Relaxed structures: YPo

In YPo, every Po atom was replaced by S, Se or Te. Each began in the structure of YPo, and the atoms and the lattice relaxed within its symmetry.

YPo (Fm-3m), relaxed in PBEsol+SOC (our DFT code):
{"group": "Fm-3m", "cell": {"a": 6.254}, "sites": [["Po", "4b", 0, 0, 0.5], ["Y", "4a", 0, 0, 0]]}

YPo (Fm-3m), relaxed in SOGGA11 (VASP):
{"group": "Fm-3m", "cell": {"a": 6.332}, "sites": [["Po", "4b", 0, 0, 0.5], ["Y", "4a", 0, 0, 0]]}

YPo (Fm-3m), relaxed in LDA (SIESTA):
{"group": "Fm-3m", "cell": {"a": 6.192}, "sites": [["Po", "4b", 0, 0, 0.5], ["Y", "4a", 0, 0, 0]]}

YS (Fm-3m), relaxed in PBEsol+SOC (our DFT code):
{"group": "Fm-3m", "cell": {"a": 5.46}, "sites": [["S", "4b", 0, 0, 0.5], ["Y", "4a", 0, 0, 0]]}

YS (Fm-3m), relaxed in SOGGA11 (VASP):
{"group": "Fm-3m", "cell": {"a": 5.508}, "sites": [["S", "4b", 0, 0, 0.5], ["Y", "4a", 0, 0, 0]]}

YS (Fm-3m), relaxed in r2SCAN+SOC (our DFT code):
{"group": "Fm-3m", "cell": {"a": 5.526}, "sites": [["S", "4b", 0, 0, 0.5], ["Y", "4a", 0, 0, 0]]}

YS (Fm-3m), relaxed in HSE06 (our DFT code):
{"group": "Fm-3m", "cell": {"a": 5.505}, "sites": [["S", "4b", 0, 0, 0.5], ["Y", "4a", 0, 0, 0]]}

YSe (Fm-3m), relaxed in PBEsol+SOC (our DFT code):
{"group": "Fm-3m", "cell": {"a": 5.69}, "sites": [["Se", "4b", 0, 0, 0.5], ["Y", "4a", 0, 0, 0]]}

YSe (Fm-3m), relaxed in SOGGA11 (VASP):
{"group": "Fm-3m", "cell": {"a": 5.753}, "sites": [["Se", "4b", 0, 0, 0.5], ["Y", "4a", 0, 0, 0]]}

YTe (Fm-3m), relaxed in PBEsol+SOC (our DFT code):
{"group": "Fm-3m", "cell": {"a": 6.079}, "sites": [["Te", "4b", 0, 0, 0.5], ["Y", "4a", 0, 0, 0]]}

YTe (Fm-3m), relaxed in SOGGA11 (VASP):
{"group": "Fm-3m", "cell": {"a": 6.166}, "sites": [["Te", "4b", 0, 0, 0.5], ["Y", "4a", 0, 0, 0]]}

YSe (Fm-3m), held on the lattice of YPo, relaxed in r2SCAN (our DFT code):
{"group": "Fm-3m", "cell": {"a": 6.336}, "sites": [["Se", "4b", 0, 0, 0.5], ["Y", "4a", 0, 0, 0]]}

YSe (Fm-3m), held on the lattice of YPo, relaxed in PBEsol (VASP):
{"group": "Fm-3m", "cell": {"a": 6.249}, "sites": [["Se", "4b", 0, 0, 0.5], ["Y", "4a", 0, 0, 0]]}

YSe (Fm-3m), held on the lattice of YPo, relaxed in PBEsol+SOC (our DFT code):
{"group": "Fm-3m", "cell": {"a": 6.254}, "sites": [["Se", "4b", 0, 0, 0.5], ["Y", "4a", 0, 0, 0]]}

YSe (Fm-3m), held on the lattice of YPo, relaxed in SOGGA11 (VASP):
{"group": "Fm-3m", "cell": {"a": 6.333}, "sites": [["Se", "4b", 0, 0, 0.5], ["Y", "4a", 0, 0, 0]]}

YSe (Fm-3m), held on the lattice of YPo, relaxed in r2SCAN+SOC (our DFT code):
{"group": "Fm-3m", "cell": {"a": 6.335}, "sites": [["Se", "4b", 0, 0, 0.5], ["Y", "4a", 0, 0, 0]]}

YSe (Fm-3m), held on the lattice of YPo, relaxed in HSE06 (our DFT code):
{"group": "Fm-3m", "cell": {"a": 6.309}, "sites": [["Se", "4b", 0, 0, 0.5], ["Y", "4a", 0, 0, 0]]}

YSe (Fm-3m), held on the lattice of YPo, relaxed in LDA (SIESTA):
{"group": "Fm-3m", "cell": {"a": 6.193}, "sites": [["Se", "4b", 0, 0, 0.5], ["Y", "4a", 0, 0, 0]]}
